Crystal record: Cs3RbCd4O2Se4 (P1)

Cs3RbCd4O2Se4 was modelled from Cs2Cd2OSe2 (C2/m) by replacing 25% of the Cs by Rb in an ordered pattern.

We optimised the atoms and lattice with plane-wave HSE06 in VASP. For comparison we relaxed it with r2SCAN (VASP) and the machine-learned potential SevenNet-0.

Computing times, on virtual CPUs of a shared Intel Xeon server
Method | k-points | One run
HSE06 (VASP) | 2×2×2 | 9.1 min on 16 CPUs
r2SCAN (VASP) | 5×4×4 | 4.4 min on 16 CPUs
SevenNet-0 | n/a | under 1 s on 1 CPU
One run is the wall time to compute the 14-atom cell from scratch, at fixed geometry with those k-points, plus any analysis of its bands, orbitals and charges, which differs between methods. Semilocal runs correct the energies, forces and stresses of HSE06 (VASP) for a coarse k-mesh, and a single run's time leaves them out.

The HSE06 k-mesh is coarse, which can put its gap about 0.1 eV off.

Band gap (eV): HSE06 gives 2.48, r2SCAN gives 1.93
Formation energy (eV/atom): HSE06 gives −1.091, r2SCAN gives −1.193, SevenNet-0 gives −0.994
Volume per atom (Å³): HSE06 gives 29.70, r2SCAN gives 29.34, SevenNet-0 gives 30.86
Bulk modulus (GPa): SevenNet-0 gives 21
Harmonic-mean electron mass (m_e): r2SCAN gives 0.241
Harmonic-mean hole mass (m_e): r2SCAN gives 0.74

In HSE06 the gap is direct in this ordered cell; the valence edge is mainly Se p and O p; the conduction edge is mainly Cd s and Se s.

At 0 K, SevenNet-0 finds no imaginary vibration at the zone centre.

The crystal is triclinic (P1). Its primitive cell in fractional coordinates:
a, b, c = 7.062, 7.798, 8.749 Å; α, β, γ = 106.29°, 71.94°, 77.91°
O 0.0039 0.9942 0.0034
O 0.0046 0.9929 0.4913
Se 0.6426 0.7496 0.2758
Se 0.64 0.7511 0.7788
Se 0.3593 0.2472 0.7224
Se 0.3606 0.2498 0.2218
Cd 0.2832 0.0697 0.9474
Cd 0.2844 0.0686 0.4452
Cd 0.7177 0.9297 0.053
Cd 0.718 0.9282 0.5526
Rb 0.186 0.7165 0.1323
Cs 0.2016 0.6959 0.6238
Cs 0.7972 0.3046 0.8768
Cs 0.801 0.3019 0.3752

Cd has 1 O at 2.13 and 3 Se at 2.69 to 2.79 Å.